ScBiSe2Cl2 (Cm)

ScBiSe2Cl2 was derived from BiSeBr (P63mc) by replacing Br by Cl, then replacing 50% of the Bi by Sc in an ordered pattern.

Method
We optimised the atoms and lattice with plane-wave r2SCAN+D3(BJ) in our DFT code, keeping the symmetry. For comparison we relaxed it with the hybrid HSE06+D3(BJ) (our DFT code) and rVV10 (our DFT code).

Computing times, on virtual CPUs of a shared AMD EPYC server
Method | k-points | One run
r2SCAN+D3(BJ) (our DFT code) | 7×7×7 | 3.3 min on 2 CPUs
rVV10 (our DFT code) | 7×7×7 | 2.5 min on 2 CPUs
mBEEF (VASP) | 7×7×7 | not given
r2SCAN+D3(BJ)-ATM (our DFT code) | 7×7×7 | 2.4 min on 2 CPUs
DD-r2SCANH+SOC (our DFT code) | 4×4×4 | 5.3 min on 16 CPUs
HSE06+D3(BJ) (our DFT code) | 4×4×4 | 1.8 min on 4 CPUs
One run is the wall time to compute the 12-atom cell from scratch, at fixed geometry with those k-points, plus any analysis of its bands, orbitals and charges, which differs between methods. One run of DD-r2SCANH+SOC (our DFT code) leaves out the run for its permittivity. Semilocal runs correct the energies, forces and stresses of HSE06+D3(BJ) (our DFT code) for a coarse k-mesh, and a single run's time leaves them out.

Spin-orbit coupling is left out of the properties listed below, though the crystal holds Bi. HSE06+D3(BJ) (our DFT code): In tests on layered crystals, this functional made a layer's own lattice about 1% too small, and put the layers about 3% too close. The HSE06+D3(BJ) k-mesh is coarse, which can put its gap about 0.05 eV off.

Structure
The crystal is monoclinic, Cm (No. 8), with a = 25.294 Å, b = 3.891 Å, c = 7.051 Å, β = 106.1°. Its sites are Se 2a (0.3065, 0, 0.972), 2a (0.8086, 0, 0.452), 2a (0.5581, 0, 0.917), 2a (0.0573, 0, 0.388); Cl 2a (0.9358, 0, 0.977), 2a (0.4288, 0, 0.380), 2a (0.6786, 0, 0.730), 2a (0.1858, 0, 0.145); Sc 2a (0.4938, 0, 0.175), 2a (0.7442, 0, 0.062); Bi 2a (0.0011, 0, 0.668), 2a (0.2501, 0, 0.583).

Properties
Property | r2SCAN+D3(BJ) | HSE06+D3(BJ) | rVV10
Band gap (eV) | 2.25 | 2.71 | 1.86
Formation energy (eV/atom) | −1.500 | −1.445 | −1.360
Volume per atom (Å³) | 27.79 | 26.45 | 28.19
Bulk modulus (GPa) | n/a | n/a | 25
Harmonic-mean electron mass (m_e) | 0.763 | 0.549 | 0.710
Harmonic-mean hole mass (m_e) | 3.12 | n/a | n/a

In r2SCAN+D3(BJ) the gap is indirect; the valence edge is mainly Se p; the conduction edge is mainly Sc d and Bi p.

Stability
At 0 K, r2SCAN+D3(BJ) finds no imaginary vibration at the zone centre. Its r2SCAN+D3(BJ) energy of mixing from BiSeCl and ScSeCl in the P63mc structure is −25 meV/atom.